Relaxed structures: Cs3RbAu2Sb2

In Cs3RbAu2Sb2, every Sb atom was replaced by P, As or Bi. Each began in the structure of Cs3RbAu2Sb2, and the atoms and the lattice relaxed within its symmetry.

Cs3RbAu2Sb2 (Pm), relaxed in PBEsol (our DFT code):
{"group": "Pm", "cell": {"a": 6.694, "b": 7.009, "c": 7.165, "beta": 110.4}, "sites": [["Au", "2c", 0.4983, 0.2498, 0.8326], ["Cs", "1a", 0.0058, 0, 0.9875], ["Cs", "1a", 0.6605, 0, 0.3116], ["Cs", "1b", 0.9853, 0.5, 0.6889], ["Rb", "1b", 0.3256, 0.5, 0.3651], ["Sb", "1a", 0.2567, 0, 0.5766], ["Sb", "1b", 0.7254, 0.5, 0.0983]]}

Cs3RbAu2Sb2 (Pm), relaxed in r2SCAN+SOC (our DFT code):
{"group": "Pm", "cell": {"a": 6.642, "b": 7.288, "c": 7.394, "beta": 111.51}, "sites": [["Au", "2c", 0.4985, 0.2511, 0.8326], ["Cs", "1a", 0.014, 0, 0.9761], ["Cs", "1a", 0.6681, 0, 0.2976], ["Cs", "1b", 0.9773, 0.5, 0.7001], ["Rb", "1b", 0.3163, 0.5, 0.3787], ["Sb", "1a", 0.2798, 0, 0.5779], ["Sb", "1b", 0.7032, 0.5, 0.0974]]}

Cs3RbAu2Sb2 (Pm), relaxed in PBEsol+D3(BJ) (SIESTA) (doubtful: it relaxed to a cell whose proportions differ from the given one's by over 8%):
{"group": "Pm", "cell": {"a": 6.514, "b": 6.438, "c": 7.028, "beta": 107.9}, "sites": [["Au", "2c", 0.4999, 0.2467, 0.8328], ["Cs", "1a", 0.0249, 0, 0.998], ["Cs", "1a", 0.6597, 0, 0.3273], ["Cs", "1b", 0.9675, 0.5, 0.6788], ["Rb", "1b", 0.3242, 0.5, 0.351], ["Sb", "1a", 0.2334, 0, 0.5617], ["Sb", "1b", 0.7463, 0.5, 0.1109]]}

Cs3RbAu2P2 (Pm), relaxed in PBEsol+D3(BJ) (SIESTA):
{"group": "Pm", "cell": {"a": 6.319, "b": 6.077, "c": 6.446, "beta": 107.46}, "sites": [["Au", "2c", 0.496, 0.2494, 0.8339], ["Cs", "1a", 0.0301, 0, 0.0155], ["Cs", "1a", 0.6776, 0, 0.3602], ["Cs", "1b", 0.9634, 0.5, 0.659], ["P", "1a", 0.2491, 0, 0.5833], ["P", "1b", 0.7324, 0.5, 0.0911], ["Rb", "1b", 0.3112, 0.5, 0.3164]]}

Cs3RbAu2As2 (Pm), relaxed in PBEsol (our DFT code):
{"group": "Pm", "cell": {"a": 6.52, "b": 6.55, "c": 6.802, "beta": 108.91}, "sites": [["As", "1a", 0.2597, 0, 0.5854], ["As", "1b", 0.72, 0.5, 0.0878], ["Au", "2c", 0.4968, 0.2486, 0.8332], ["Cs", "1a", 0.025, 0, 0.0054], ["Cs", "1a", 0.6765, 0, 0.3406], ["Cs", "1b", 0.9671, 0.5, 0.6687], ["Rb", "1b", 0.3139, 0.5, 0.3389]]}

Cs3RbAu2As2 (Pm), relaxed in r2SCAN+SOC (our DFT code):
{"group": "Pm", "cell": {"a": 6.553, "b": 6.757, "c": 6.927, "beta": 109.69}, "sites": [["As", "1a", 0.271, 0, 0.5886], ["As", "1b", 0.7093, 0.5, 0.0846], ["Au", "2c", 0.4968, 0.2496, 0.8326], ["Cs", "1a", 0.0287, 0, 0.0017], ["Cs", "1a", 0.6788, 0, 0.3347], ["Cs", "1b", 0.9641, 0.5, 0.6727], ["Rb", "1b", 0.3103, 0.5, 0.3457]]}

Cs3RbAu2As2 (Pm), relaxed in PBEsol+D3(BJ) (SIESTA):
{"group": "Pm", "cell": {"a": 6.403, "b": 6.123, "c": 6.589, "beta": 106.89}, "sites": [["As", "1a", 0.2389, 0, 0.5726], ["As", "1b", 0.7432, 0.5, 0.1019], ["Au", "2c", 0.4965, 0.2494, 0.8337], ["Cs", "1a", 0.0279, 0, 0.0107], ["Cs", "1a", 0.6733, 0, 0.3551], ["Cs", "1b", 0.9645, 0.5, 0.6636], ["Rb", "1b", 0.315, 0.5, 0.3219]]}

Cs3RbAu2Bi2 (Pm), relaxed in PBEsol (our DFT code):
{"group": "Pm", "cell": {"a": 6.783, "b": 7.22, "c": 7.249, "beta": 111.38}, "sites": [["Au", "2c", 0.4984, 0.2505, 0.8322], ["Bi", "1a", 0.2483, 0, 0.5685], ["Bi", "1b", 0.7343, 0.5, 0.1074], ["Cs", "1a", 0.6478, 0, 0.298], ["Cs", "1a", 0.99, 0, 0.9749], ["Cs", "1b", 0.0006, 0.5, 0.7022], ["Rb", "1b", 0.3379, 0.5, 0.3779]]}

Cs3RbAu2Bi2 (Pm), relaxed in r2SCAN+SOC (our DFT code):
{"group": "Pm", "cell": {"a": 6.684, "b": 7.488, "c": 7.498, "beta": 112.02}, "sites": [["Au", "2c", 0.4992, 0.2517, 0.8322], ["Bi", "1a", 0.2733, 0, 0.5679], ["Bi", "1b", 0.7096, 0.5, 0.1083], ["Cs", "1a", 0.0021, 0, 0.9618], ["Cs", "1a", 0.6589, 0, 0.2842], ["Cs", "1b", 0.9883, 0.5, 0.7151], ["Rb", "1b", 0.3252, 0.5, 0.3915]]}

Cs3RbAu2Bi2 (Pm), relaxed in PBEsol+D3(BJ) (SIESTA) (doubtful: it relaxed to a cell whose proportions differ from the given one's by over 8%):
{"group": "Pm", "cell": {"a": 6.543, "b": 6.579, "c": 7.145, "beta": 108.65}, "sites": [["Au", "2c", 0.5008, 0.2454, 0.8326], ["Bi", "1a", 0.2239, 0, 0.5521], ["Bi", "1b", 0.7539, 0.5, 0.1196], ["Cs", "1a", 0.0186, 0, 0.9887], ["Cs", "1a", 0.6483, 0, 0.3132], ["Cs", "1b", 0.9751, 0.5, 0.6893], ["Rb", "1b", 0.3345, 0.5, 0.3651]]}

Cs3RbAu2As2 (Pm), held on the lattice of Cs3RbAu2Sb2, relaxed in r2SCAN (our DFT code):
{"group": "Pm", "cell": {"a": 6.669, "b": 7.246, "c": 7.382, "beta": 111.09}, "sites": [["As", "1a", 0.3094, 0, 0.597], ["As", "1b", 0.6687, 0.5, 0.0732], ["Au", "2c", 0.4954, 0.2498, 0.8325], ["Cs", "1a", 0.0329, 0, 0.9756], ["Cs", "1a", 0.6913, 0, 0.3082], ["Cs", "1b", 0.9612, 0.5, 0.7014], ["Rb", "1b", 0.3014, 0.5, 0.3728]]}

Cs3RbAu2As2 (Pm), held on the lattice of Cs3RbAu2Sb2, relaxed in PBEsol (our DFT code):
{"group": "Pm", "cell": {"a": 6.694, "b": 7.011, "c": 7.164, "beta": 110.41}, "sites": [["As", "1a", 0.2863, 0, 0.5963], ["As", "1b", 0.6905, 0.5, 0.0743], ["Au", "2c", 0.4955, 0.2487, 0.8328], ["Cs", "1a", 0.0224, 0, 0.9878], ["Cs", "1a", 0.6803, 0, 0.3177], ["Cs", "1b", 0.9714, 0.5, 0.6885], ["Rb", "1b", 0.314, 0.5, 0.3629]]}

Cs3RbAu2As2 (Pm), held on the lattice of Cs3RbAu2Sb2, relaxed in r2SCAN+SOC (our DFT code):
{"group": "Pm", "cell": {"a": 6.652, "b": 7.283, "c": 7.385, "beta": 111.5}, "sites": [["As", "1a", 0.316, 0, 0.5976], ["As", "1b", 0.6625, 0.5, 0.0727], ["Au", "2c", 0.4954, 0.2499, 0.8328], ["Cs", "1a", 0.0342, 0, 0.9722], ["Cs", "1a", 0.6939, 0, 0.3058], ["Cs", "1b", 0.9591, 0.5, 0.7043], ["Rb", "1b", 0.2993, 0.5, 0.3751]]}

Cs3RbAu2As2 (Pm), held on the lattice of Cs3RbAu2Sb2, relaxed in PBEsol+D3(BJ) (SIESTA) (doubtful: it relaxed to a cell whose proportions differ from the given one's by over 8%):
{"group": "Pm", "cell": {"a": 6.509, "b": 6.44, "c": 7.03, "beta": 107.93}, "sites": [["As", "1a", 0.2589, 0, 0.5796], ["As", "1b", 0.7196, 0.5, 0.0915], ["Au", "2c", 0.4976, 0.2476, 0.833], ["Cs", "1a", 0.034, 0, 0.0026], ["Cs", "1a", 0.6797, 0, 0.334], ["Cs", "1b", 0.9594, 0.5, 0.6734], ["Rb", "1b", 0.3089, 0.5, 0.346]]}
